Relaxed structures: Mn2FeNi

Biaxial strain was applied to Mn2FeNi in the (100) plane. Positive strain is tensile. The atoms and the rest of the lattice relaxed, so that the only stress is the imposed one.

Mn2FeNi (P4/mmm), -0.75% biaxial strain in the (100) plane, spin-polarized, relaxed in PBEsol (VASP):
{"group": "Pmmm", "cell": {"a": 2.812, "b": 2.863, "c": 5.553}, "sites": [["Fe", "1h", 0.5, 0.5, 0.5], ["Mn", "2q", 0, 0, 0.2562], ["Ni", "1f", 0.5, 0.5, 0]]}

Mn2FeNi (P4/mmm), -1.5% biaxial strain in the (100) plane, spin-polarized, relaxed in PBEsol (VASP):
{"group": "Pmmm", "cell": {"a": 2.791, "b": 2.892, "c": 5.511}, "sites": [["Fe", "1h", 0.5, 0.5, 0.5], ["Mn", "2q", 0, 0, 0.256], ["Ni", "1f", 0.5, 0.5, 0]]}

Mn2FeNi (P4/mmm), -2.25% biaxial strain in the (100) plane, spin-polarized, relaxed in PBEsol (VASP):
{"group": "Pmmm", "cell": {"a": 2.77, "b": 2.921, "c": 5.469}, "sites": [["Fe", "1h", 0.5, 0.5, 0.5], ["Mn", "2q", 0, 0, 0.2559], ["Ni", "1f", 0.5, 0.5, 0]]}

Mn2FeNi (P4/mmm), -2.25% biaxial strain in the (100) plane, other dimensions held, spin-polarized, relaxed in PBEsol (VASP):
{"group": "Pmmm", "cell": {"a": 2.77, "b": 2.834, "c": 5.469}, "sites": [["Fe", "1h", 0.5, 0.5, 0.5], ["Mn", "2q", 0, 0, 0.2557], ["Ni", "1f", 0.5, 0.5, 0]]}
